Relaxed structures: ZrTi3NbN5

The amount of S in ZrTi3NbN5 was varied, by putting it in place of one N atom (next to 1 Nb and 5 Ti) in cells of 20 and 10 atoms. In each cell the atoms and the lattice relaxed.

ZrTi3NbN5 (I4mm), relaxed in rev-vdW-DF2 (CP2K):
{"group": "I4mm", "cell": {"a": 3.083, "c": 21.763}, "sites": [["N", "2a", 0, 0, 0.0994], ["N", "2a", 0, 0, 0.2991], ["N", "2a", 0, 0, 0.5034], ["N", "2a", 0, 0, 0.6979], ["N", "2a", 0, 0, 0.9003], ["Nb", "2a", 0, 0, 0.1999], ["Ti", "2a", 0, 0, 0.0048], ["Ti", "2a", 0, 0, 0.5985], ["Ti", "2a", 0, 0, 0.7958], ["Zr", "2a", 0, 0, 0.4007]]}

S substituting for N (next to 1 Nb and 5 Ti) in ZrTi3NbN5 (I4mm), 10% S, relaxed in r2SCAN (VASP):
20
Lattice="3.0685 -3.0685 0 -3.0678 -3.0678 0 -1.5339 -1.5339 -12.3231" pbc="T T T"
Ti -3.068 -3.068 -10.568
Ti 0 -3.068 -10.567
N -1.534 -1.534 -10.409
S -1.534 -4.602 -9.483
N -3.068 -3.068 -6.99
N 0 -3.068 -6.979
Nb -1.534 -4.602 -6.841
Nb -1.534 -1.534 -6.783
Ti -3.068 -3.068 -4.812
Ti 0 -3.068 -4.8
N -1.534 -4.602 -4.706
N -1.534 -1.534 -4.715
Zr -1.534 -4.602 -2.465
N -3.068 -3.068 -2.508
N 0 -3.068 -2.485
Zr -1.534 -1.534 -2.47
Ti 0 -3.068 -0.285
N -1.534 -1.534 -0.255
N -1.534 -4.602 -0.249
Ti -3.068 -3.068 -0.212

S substituting for N (next to 1 Nb and 5 Ti) in ZrTi3NbN5 (I4mm), 10% S, relaxed in PBEsol (VASP):
20
Lattice="3.0489 -3.0489 0 -3.0483 -3.0483 0 -1.5241 -1.5241 -12.1551" pbc="T T T"
Ti -3.048 -3.048 -10.404
Ti 0 -3.049 -10.403
N -1.524 -1.524 -10.244
S -1.524 -4.573 -9.359
N -3.048 -3.048 -6.913
N 0 -3.049 -6.899
Nb -1.524 -4.573 -6.761
Nb -1.524 -1.524 -6.717
N -1.524 -4.573 -4.651
Ti -3.048 -3.048 -4.737
Ti 0 -3.049 -4.722
N -1.524 -1.524 -4.668
N -3.048 -3.048 -2.478
N 0 -3.049 -2.454
Zr -1.524 -4.573 -2.429
Zr -1.524 -1.524 -2.438
Ti 0 -3.049 -0.293
N -1.524 -4.573 -0.224
Ti -3.048 -3.048 -0.214
N -1.524 -1.524 -0.231

S substituting for N (next to 1 Nb and 5 Ti) in ZrTi3NbN5 (I4mm), 10% S, relaxed in rev-vdW-DF2 (CP2K):
20
Lattice="3.0689 -3.0689 0 -3.0685 -3.0685 0 -1.5343 -1.5343 -12.2062" pbc="T T T"
Ti -3.069 -3.069 -10.435
Ti 0 -3.069 -10.434
N -1.534 -1.534 -10.276
S -1.534 -4.603 -9.393
N -3.069 -3.069 -6.951
N 0 -3.069 -6.94
Nb -1.534 -4.603 -6.798
Nb -1.534 -1.534 -6.763
Ti -3.069 -3.069 -4.769
Ti 0 -3.069 -4.756
N -1.534 -4.603 -4.67
N -1.534 -1.534 -4.692
N -3.069 -3.069 -2.484
N 0 -3.069 -2.462
Zr -1.534 -4.603 -2.438
Zr -1.534 -1.534 -2.448
Ti 0 -3.069 -0.285
N -1.534 -4.603 -0.22
Ti -3.069 -3.069 -0.208
N -1.534 -1.534 -0.228

S substituting for N (next to 1 Nb and 5 Ti) in ZrTi3NbN5 (I4mm), 20% S, relaxed in r2SCAN (VASP):
10
Lattice="-3.1009 0 0 0 -3.1009 0 -1.5504 1.5504 12.2832" pbc="T T T"
Ti -1.55 -1.55 1.696
S -3.101 0 2.734
N -1.55 -1.55 5.323
Nb -3.101 0 5.431
Ti -1.55 -1.55 7.457
N -3.101 0 7.544
N -1.55 -1.55 9.772
Zr -3.101 0 9.787
Ti -1.55 -1.55 11.981
N -3.101 0 11.975

S substituting for N (next to 1 Nb and 5 Ti) in ZrTi3NbN5 (I4mm), 20% S, relaxed in PBEsol (VASP):
10
Lattice="-3.0763 0 0 0 -3.0763 0 -1.5381 1.5381 12.1761" pbc="T T T"
Ti -1.538 -1.538 1.693
S -3.076 0 2.72
N -1.538 -1.538 5.266
Nb -3.076 0 5.377
Ti -1.538 -1.538 7.401
N -3.076 0 7.476
N -1.538 -1.538 9.678
Zr -3.076 0 9.705
Ti -1.538 -1.538 11.847
N -3.076 0 11.894

S substituting for N (next to 1 Nb and 5 Ti) in ZrTi3NbN5 (I4mm), 20% S, relaxed in rev-vdW-DF2 (CP2K):
10
Lattice="-3.0962 0 0 0 -3.0962 0 -1.5481 1.5481 12.2636" pbc="T T T"
Ti -1.548 -1.548 1.703
S -3.096 0 2.75
N -1.548 -1.548 5.31
Nb -3.096 0 5.413
Ti -1.548 -1.548 7.452
N -3.096 0 7.533
N -1.548 -1.548 9.744
Zr -3.096 0 9.774
Ti -1.548 -1.548 11.93
N -3.096 0 11.973
